Crystal record: CuNi3Sn2Sb (Cm)

The starting structure is that of Ni3Sn4 (C2/m), with 1/4 of the Sn replaced by Cu and 1/4 of the Sn replaced by Sb in one ordered arrangement.

Method
The geometry is from PBEsol (420 eV cutoff) under symmetry constraints. Single-point runs followed with the hybrid HSE06. Values from the machine-learned potential SevenNet-l3i5 follow a separate relaxation.

Computing times, on virtual CPUs of a shared AMD EPYC server
Method | k-points | One run
PBEsol | 11×11×8 | 3 min on 1 CPU
r2SCAN | 11×11×8 | 88 s on 2 CPUs
HSE06 | 10×10×8 | 93 s on 16 CPUs
SevenNet-l3i5 | n/a | under 1 s on 1 CPU
PBEsol+DMFT (w2dynamics) | 10×8×10 | not given
One run is the wall time to compute the 7-atom cell from scratch, at fixed geometry with those k-points, plus any analysis of its bands, orbitals and charges, which differs between methods. DMFT's k-points and times are for primitive cells, which can have fewer atoms, and one run covers its bands and all the iterations of its loop.

The properties listed below are for a state with no moment on Ni. HSE06 tends to make a metal's bands too wide and its moments too large, so a GGA is often nearer to measurement. The density of states is a broadened average over interpolated bands, and can be 20% or more from the value at the Fermi level itself.

Structure
The crystal is monoclinic (Cm). Its primitive cell in POSCAR format:
CuNi3Sn2Sb
1.0
5.9177 -1.9884 -0.1669
5.9177 1.9884 -0.1669
-1.4442 0 4.9064
Ni Cu Sn Sb
3 1 2 1
Direct
0.0042 0.0042 0.0231
0.2112 0.2112 0.3253
0.7931 0.7931 0.6437
0.1824 0.1824 0.8059
0.4278 0.4278 0.7042
0.8047 0.8047 0.1398
0.5766 0.5766 0.358

Properties
Property | Method and value
Formation energy (eV/atom) | PBEsol gives −0.162, SevenNet-l3i5 gives −0.162
Volume per atom (Å³) | PBEsol gives 16.36, SevenNet-l3i5 gives 17.01
Bulk modulus (GPa) | PBEsol gives 119, SevenNet-l3i5 gives 102
Density of states at E_F (states/eV per atom) | PBEsol gives 0.44, HSE06 gives 0.32
Shear modulus (GPa) | PBEsol gives 45, SevenNet-l3i5 gives 31
Debye temperature from elasticity (K) | PBEsol gives 301, SevenNet-l3i5 gives 250

It has no band gap in PBEsol. It has none in HSE06 either. Dynamical mean-field theory (PBEsol+DMFT in w2dynamics; U = 8.5 eV and J = 0.93 eV on Ni d; a static U of 2 eV on Sb p) describes the paramagnet at 600 K. Such results depend on U and J, and some true Mott insulators stay metals. The paramagnet is a Fermi liquid. It has a mass enhancement of 1.2 and no large unscreened d moment.

Stability
At 0 K, PBEsol finds no imaginary vibration at the zone centre.